Relaxed structures: ScHfIr2

In ScHfIr2, a fraction x of the Sc atoms was replaced by Y. Every composition used one cell of 12 atoms with 3 of these sites, and the atoms and the lattice relaxed.

ScHfIr2 (Immm), relaxed in r2SCAN (our DFT code):
{"group": "Immm", "cell": {"a": 4.417, "b": 4.42, "c": 6.96}, "sites": [["Hf", "2c", 0, 0, 0.5], ["Ir", "4j", 0, 0.5, 0.25], ["Sc", "2a", 0, 0, 0]]}

ScHfIr2 (Immm), relaxed in PBEsol (our DFT code):
{"group": "Immm", "cell": {"a": 4.388, "b": 4.392, "c": 6.909}, "sites": [["Hf", "2c", 0, 0, 0.5], ["Ir", "4j", 0, 0.5, 0.25], ["Sc", "2a", 0, 0, 0]]}

ScHfIr2 (Immm), relaxed in SG4 (VASP):
{"group": "Immm", "cell": {"a": 4.386, "b": 4.39, "c": 6.91}, "sites": [["Hf", "2c", 0, 0, 0.5], ["Ir", "4j", 0, 0.5, 0.25], ["Sc", "2a", 0, 0, 0]]}

ScHfIr2 (Immm), relaxed in r2SCAN+SOC (our DFT code):
{"group": "Immm", "cell": {"a": 4.413, "b": 4.415, "c": 6.966}, "sites": [["Hf", "2c", 0, 0, 0.5], ["Ir", "4j", 0, 0.5, 0.25], ["Sc", "2a", 0, 0, 0]]}

ScHfIr2 (Immm), relaxed in HSE12s (our DFT code):
{"group": "Immm", "cell": {"a": 4.397, "b": 4.398, "c": 6.994}, "sites": [["Hf", "2c", 0, 0, 0.5], ["Ir", "4j", 0, 0.5, 0.2501], ["Sc", "2a", 0, 0, 0]]}

ScHfIr2 (Immm), relaxed in HSE06 (our DFT code):
{"group": "Immm", "cell": {"a": 4.402, "b": 4.403, "c": 7.0}, "sites": [["Hf", "2c", 0, 0, 0.5], ["Ir", "4j", 0, 0.5, 0.2501], ["Sc", "2a", 0, 0, 0]]}

YSc2Hf3Ir6 (Immm), relaxed in PBEsol (our DFT code):
{"group": "Immm", "cell": {"a": 4.442, "b": 6.947, "c": 13.318}, "sites": [["Hf", "2d", 0, 0.5, 0], ["Hf", "4j", 0, 0.5, 0.3322], ["Ir", "4h", 0, 0.2364, 0.5], ["Ir", "8l", 0, 0.2569, 0.1692], ["Sc", "4i", 0, 0, 0.3314], ["Y", "2a", 0, 0, 0]]}

YSc2Hf3Ir6 (Immm), relaxed in SG4 (VASP):
{"group": "Immm", "cell": {"a": 4.436, "b": 6.953, "c": 13.299}, "sites": [["Hf", "2d", 0, 0.5, 0], ["Hf", "4j", 0, 0.5, 0.3322], ["Ir", "4h", 0, 0.2367, 0.5], ["Ir", "8l", 0, 0.2568, 0.1691], ["Sc", "4i", 0, 0, 0.3314], ["Y", "2a", 0, 0, 0]]}

YSc2Hf3Ir6 (Immm), relaxed in r2SCAN+SOC (our DFT code):
{"group": "Immm", "cell": {"a": 4.462, "b": 7.024, "c": 13.383}, "sites": [["Hf", "2d", 0, 0.5, 0], ["Hf", "4j", 0, 0.5, 0.3322], ["Ir", "4h", 0, 0.2355, 0.5], ["Ir", "8l", 0, 0.2575, 0.1692], ["Sc", "4i", 0, 0, 0.3312], ["Y", "2a", 0, 0, 0]]}

YSc2Hf3Ir6 (Immm), relaxed in HSE12s (our DFT code):
{"group": "Immm", "cell": {"a": 4.442, "b": 7.056, "c": 13.317}, "sites": [["Hf", "2d", 0, 0.5, 0], ["Hf", "4j", 0, 0.5, 0.3321], ["Ir", "4h", 0, 0.236, 0.5], ["Ir", "8l", 0, 0.2573, 0.1689], ["Sc", "4i", 0, 0, 0.3313], ["Y", "2a", 0, 0, 0]]}

YSc2Hf3Ir6 (Immm), relaxed in HSE06 (our DFT code):
{"group": "Immm", "cell": {"a": 4.448, "b": 7.058, "c": 13.338}, "sites": [["Hf", "2d", 0, 0.5, 0], ["Hf", "4j", 0, 0.5, 0.3319], ["Ir", "4h", 0, 0.2363, 0.5], ["Ir", "8l", 0, 0.2572, 0.169], ["Sc", "4i", 0, 0, 0.3314], ["Y", "2a", 0, 0, 0]]}

Y2ScHf3Ir6 (Immm), relaxed in PBEsol (our DFT code):
{"group": "Immm", "cell": {"a": 4.509, "b": 6.928, "c": 13.542}, "sites": [["Hf", "2b", 0, 0.5, 0.5], ["Hf", "4j", 0, 0.5, 0.1653], ["Ir", "4g", 0, 0.264, 0], ["Ir", "8l", 0, 0.2422, 0.3368], ["Sc", "2c", 0, 0, 0.5], ["Y", "4i", 0, 0, 0.1648]]}

Y2ScHf3Ir6 (Immm), relaxed in r2SCAN+SOC (our DFT code):
{"group": "Immm", "cell": {"a": 4.516, "b": 7.057, "c": 13.554}, "sites": [["Hf", "2b", 0, 0.5, 0.5], ["Hf", "4j", 0, 0.5, 0.1657], ["Ir", "4g", 0, 0.2669, 0], ["Ir", "8l", 0, 0.2411, 0.3364], ["Sc", "2c", 0, 0, 0.5], ["Y", "4i", 0, 0, 0.1638]]}

Y2ScHf3Ir6 (Immm), relaxed in HSE12s (our DFT code):
{"group": "Immm", "cell": {"a": 4.487, "b": 7.112, "c": 13.448}, "sites": [["Hf", "2b", 0, 0.5, 0.5], ["Hf", "4j", 0, 0.5, 0.166], ["Ir", "4g", 0, 0.2679, 0], ["Ir", "8l", 0, 0.2411, 0.3359], ["Sc", "2c", 0, 0, 0.5], ["Y", "4i", 0, 0, 0.1632]]}

Y2ScHf3Ir6 (Immm), relaxed in HSE06 (our DFT code):
{"group": "Immm", "cell": {"a": 4.494, "b": 7.112, "c": 13.472}, "sites": [["Hf", "2b", 0, 0.5, 0.5], ["Hf", "4j", 0, 0.5, 0.1658], ["Ir", "4g", 0, 0.2673, 0], ["Ir", "8l", 0, 0.2414, 0.336], ["Sc", "2c", 0, 0, 0.5], ["Y", "4i", 0, 0, 0.1635]]}

YHfIr2 (Immm), relaxed in r2SCAN (our DFT code):
{"group": "Immm", "cell": {"a": 4.615, "b": 4.617, "c": 6.966}, "sites": [["Hf", "2c", 0, 0, 0.5], ["Ir", "4j", 0, 0.5, 0.25], ["Y", "2a", 0, 0, 0]]}

YHfIr2 (Immm), relaxed in PBEsol (our DFT code):
{"group": "Immm", "cell": {"a": 4.584, "b": 4.585, "c": 6.9}, "sites": [["Hf", "2c", 0, 0, 0.5], ["Ir", "4j", 0, 0.5, 0.2501], ["Y", "2a", 0, 0, 0]]}

YHfIr2 (Immm), relaxed in SG4 (VASP):
{"group": "Immm", "cell": {"a": 4.572, "b": 4.573, "c": 6.914}, "sites": [["Hf", "2c", 0, 0, 0.5], ["Ir", "4j", 0, 0.5, 0.2501], ["Y", "2a", 0, 0, 0]]}

YHfIr2 (started in Immm), relaxed in r2SCAN+SOC (our DFT code):
{"group": "I4/mmm", "cell": {"a": 4.608, "c": 6.987}, "sites": [["Hf", "2b", 0, 0, 0.5], ["Ir", "4d", 0, 0.5, 0.25], ["Y", "2a", 0, 0, 0]]}

YHfIr2 (Immm), relaxed in HSE12s (our DFT code):
{"group": "Immm", "cell": {"a": 4.535, "b": 4.541, "c": 7.142}, "sites": [["Hf", "2c", 0, 0, 0.5], ["Ir", "4j", 0, 0.5, 0.2499], ["Y", "2a", 0, 0, 0]]}

YHfIr2 (Immm), relaxed in HSE06 (our DFT code):
{"group": "Immm", "cell": {"a": 4.543, "b": 4.546, "c": 7.144}, "sites": [["Hf", "2c", 0, 0, 0.5], ["Ir", "4j", 0, 0.5, 0.2502], ["Y", "2a", 0, 0, 0]]}
